Crystal record: TiRhAgAl (I-4m2)

This crystal was derived from TiCoAgAl (I-4m2; itself made from TiAl3 by substitution) by replacing Co by Rh.

The geometry is from r2SCAN (our DFT code, 500 eV cutoff) under symmetry constraints. Single-point runs followed with RPA@r2SCAN (VASP). Values from the hybrid HSE06 (our DFT code) and PBEsol (our DFT code) follow a separate relaxation.

Computing times, on virtual CPUs of a shared AMD EPYC server
Method | k-points | One run
r2SCAN (our DFT code) | 10×10×10 | 41 s on 1 CPU
r2SCAN (GPAW) | 10×10×10 | not given
PBEsol (our DFT code) | 10×10×10 | 23 s on 1 CPU
r2SCAN-L (VASP) | 10×10×10 | not given
r2SCAN+rVV10 (our DFT code) | 10×10×10 | 20 s on 1 CPU
HSE06 (our DFT code) | 8×8×8 | 63 s on 2 CPUs
HSE12s (our DFT code) | 8×8×8 | 75 s on 2 CPUs
RPA@r2SCAN (VASP) | n/a | not given
One run is the wall time to compute the 4-atom cell from scratch, at fixed geometry with those k-points, plus any analysis of its bands, orbitals and charges, which differs between methods. The RPA's time for a cell covers about twenty starts of its program, on the primitive cell and several k-meshes, which count as one run.

A machine-learned potential finds that this structure, once disturbed, distorts and gains at least 30 meV per atom. The RPA's numerical error is about 5 meV per atom in a crystal with a clear gap and 15 in one without, or at times three times that, so it doesn't resolve smaller differences. The Fermi velocity is from interpolated bands, which at times puts it 10 to 20% too low. HSE06 tends to make a metal's bands too wide and its moments too large, so a GGA is often nearer to measurement. The density of states is a broadened average over interpolated bands, and can be 20% or more from the value at the Fermi level itself.

Property | r2SCAN | HSE06 | PBEsol | RPA@r2SCAN
Formation energy (eV/atom) | −0.363 | −0.392 | −0.370 | −0.331
Volume per atom (Å³) | 15.24 | 15.18 | 14.97 | n/a
Density of states at E_F (states/eV per atom) | 0.80 | 0.65 | 0.83 | n/a
Highest phonon at Γ (cm⁻¹) | n/a | 317 | 321 | n/a
Mean Fermi velocity (10⁵ m/s) | 2.7 | 3.2 | 2.5 | n/a

It has no band gap in r2SCAN. It has none in HSE06 or HSE12s either.

At 0 K, PBEsol finds it unstable against strain, though local-orbital vdW-DF-cx in the program SIESTA finds no imaginary vibration at the zone centre.

Tetragonal, I-4m2 (No. 119), with a = 3.916 Å, c = 7.949 Å
Al 2c (0, 1/2, 1/4)
Ti 2a (0, 0, 0)
Rh 2d (1/2, 0, 1/4)
Ag 2b (0, 0, 1/2)